Relaxed structures: NaLiNb2Se6

Hydrostatic pressure was applied to NaLiNb2Se6. The atoms and the lattice relaxed at each pressure.

NaLiNb2Se6 (R32), at 1.5 GPa, relaxed in PBE (GPAW):
{"group": "R32", "cell": {"a": 6.891, "c": 16.827}, "sites": [["Li", "3a", 0, 0, 0], ["Na", "3b", 0, 0, 0.5], ["Nb", "6c", 0, 0, 0.2507], ["Se", "9d", 0, 0.6309, 0], ["Se", "9e", 0, 0.4045, 0.5]]}

NaLiNb2Se6 (R32), at 3 GPa, relaxed in PBE (GPAW):
{"group": "R32", "cell": {"a": 6.859, "c": 16.605}, "sites": [["Li", "3a", 0, 0, 0], ["Na", "3b", 0, 0, 0.5], ["Nb", "6c", 0, 0, 0.2509], ["Se", "9d", 0, 0.6333, 0], ["Se", "9e", 0, 0.4018, 0.5]]}

NaLiNb2Se6 (R32), at 6 GPa, relaxed in PBE (GPAW):
{"group": "R32", "cell": {"a": 6.805, "c": 16.207}, "sites": [["Li", "3a", 0, 0, 0], ["Na", "3b", 0, 0, 0.5], ["Nb", "6c", 0, 0, 0.2512], ["Se", "9d", 0, 0.6373, 0], ["Se", "9e", 0, 0.3973, 0.5]]}
